Relaxed structures: Li2CdSnGe2

In Li2CdSnGe2, every Ge atom was replaced by Si, Ga or Pb. Each began in the structure of Li2CdSnGe2, and the atoms and the lattice relaxed within its symmetry.

Li2CdSnGe2 (R3m), relaxed in PBE (CP2K):
{"group": "R3m", "cell": {"a": 4.557, "c": 22.336}, "sites": [["Cd", "3a", 0, 0, 0.2445], ["Ge", "3a", 0, 0, 0.3723], ["Ge", "3a", 0, 0, 0.8764], ["Li", "3a", 0, 0, 0.5087], ["Li", "3a", 0, 0, 0.9934], ["Sn", "3a", 0, 0, 0.7548]]}

Li2CdSnSi2 (R3m), relaxed in PBE (CP2K):
{"group": "R3m", "cell": {"a": 4.446, "c": 21.877}, "sites": [["Cd", "3a", 0, 0, 0.7544], ["Li", "3a", 0, 0, 0.0086], ["Li", "3a", 0, 0, 0.4892], ["Si", "3a", 0, 0, 0.125], ["Si", "3a", 0, 0, 0.6272], ["Sn", "3a", 0, 0, 0.2456]]}

Li2CdSnGa2 (R3m), relaxed in PBE (CP2K):
{"group": "R3m", "cell": {"a": 4.493, "c": 22.731}, "sites": [["Cd", "3a", 0, 0, 0.2522], ["Ga", "3a", 0, 0, 0.3745], ["Ga", "3a", 0, 0, 0.8756], ["Li", "3a", 0, 0, 0.4977], ["Li", "3a", 0, 0, 0.9973], ["Sn", "3a", 0, 0, 0.7527]]}

Li2CdSnPb2 (R3m), relaxed in PBE (CP2K):
{"group": "R3m", "cell": {"a": 4.849, "c": 22.544}, "sites": [["Cd", "3a", 0, 0, 0.1878], ["Li", "3a", 0, 0, 0.0603], ["Li", "3a", 0, 0, 0.4821], ["Pb", "3a", 0, 0, 0.3384], ["Pb", "3a", 0, 0, 0.9178], ["Sn", "3a", 0, 0, 0.7636]]}

Li2CdSnSi2 (R3m), held on the lattice of Li2CdSnGe2, relaxed in PBEsol (GPAW):
{"group": "R3m", "cell": {"a": 4.452, "c": 21.795}, "sites": [["Cd", "3a", 0, 0, 0.7547], ["Li", "3a", 0, 0, 0.0073], ["Li", "3a", 0, 0, 0.4906], ["Si", "3a", 0, 0, 0.1246], ["Si", "3a", 0, 0, 0.6272], ["Sn", "3a", 0, 0, 0.2456]]}

Li2CdSnSi2 (R3m), held on the lattice of Li2CdSnGe2, relaxed in PBE (CP2K):
{"group": "R3m", "cell": {"a": 4.557, "c": 22.336}, "sites": [["Cd", "3a", 0, 0, 0.755], ["Li", "3a", 0, 0, 0.009], ["Li", "3a", 0, 0, 0.4882], ["Si", "3a", 0, 0, 0.1254], ["Si", "3a", 0, 0, 0.6269], ["Sn", "3a", 0, 0, 0.2455]]}
